Relaxed structures: FeRhPtAl

Hydrostatic pressure was applied to FeRhPtAl. The atoms and the lattice relaxed at each pressure.

FeRhPtAl (Pmmm), at 1.5 GPa, spin-polarized, relaxed in PBEsol (VASP):
{"group": "Pmmm", "cell": {"a": 3.377, "b": 3.986, "c": 3.987}, "sites": [["Al", "1a", 0, 0, 0], ["Fe", "1g", 0, 0.5, 0.5], ["Pt", "1f", 0.5, 0.5, 0], ["Rh", "1d", 0.5, 0, 0.5]]}

FeRhPtAl (Pmmm), at 3 GPa, spin-polarized, relaxed in PBEsol (VASP):
{"group": "Pmmm", "cell": {"a": 3.369, "b": 3.977, "c": 3.978}, "sites": [["Al", "1a", 0, 0, 0], ["Fe", "1g", 0, 0.5, 0.5], ["Pt", "1f", 0.5, 0.5, 0], ["Rh", "1d", 0.5, 0, 0.5]]}

FeRhPtAl (Pmmm), at 4.5 GPa, spin-polarized, relaxed in PBEsol (VASP):
{"group": "Pmmm", "cell": {"a": 3.361, "b": 3.969, "c": 3.97}, "sites": [["Al", "1a", 0, 0, 0], ["Fe", "1g", 0, 0.5, 0.5], ["Pt", "1f", 0.5, 0.5, 0], ["Rh", "1d", 0.5, 0, 0.5]]}
